Relaxed structures: CoPt6Ni5

In CoPt6Ni5, every Co atom was replaced by Mn or Pd. Each began in the structure of CoPt6Ni5, and the atoms and the lattice relaxed within its symmetry.

CoPt6Ni5 (Immm), spin-polarized, relaxed in PBEsol (Quantum ESPRESSO):
{"group": "Immm", "cell": {"a": 3.784, "b": 7.173, "c": 11.356}, "sites": [["Co", "2a", 0, 0, 0], ["Ni", "2d", 0, 0.5, 0], ["Ni", "4i", 0, 0, 0.334], ["Ni", "4j", 0, 0.5, 0.336], ["Pt", "4h", 0, 0.2499, 0.5], ["Pt", "8l", 0, 0.2501, 0.1668]]}

MnPt6Ni5 (Immm), spin-polarized, relaxed in PBEsol (Quantum ESPRESSO):
{"group": "Immm", "cell": {"a": 3.795, "b": 7.205, "c": 11.367}, "sites": [["Mn", "2a", 0, 0, 0], ["Ni", "2d", 0, 0.5, 0], ["Ni", "4i", 0, 0, 0.335], ["Ni", "4j", 0, 0.5, 0.3349], ["Pt", "4h", 0, 0.2493, 0.5], ["Pt", "8l", 0, 0.2506, 0.1674]]}

PdPt6Ni5 (Immm), spin-polarized, relaxed in PBEsol (Quantum ESPRESSO):
{"group": "Immm", "cell": {"a": 3.801, "b": 7.289, "c": 11.402}, "sites": [["Ni", "2d", 0, 0.5, 0], ["Ni", "4i", 0, 0, 0.3275], ["Ni", "4j", 0, 0.5, 0.3352], ["Pd", "2a", 0, 0, 0], ["Pt", "4h", 0, 0.2352, 0.5], ["Pt", "8l", 0, 0.2585, 0.1684]]}
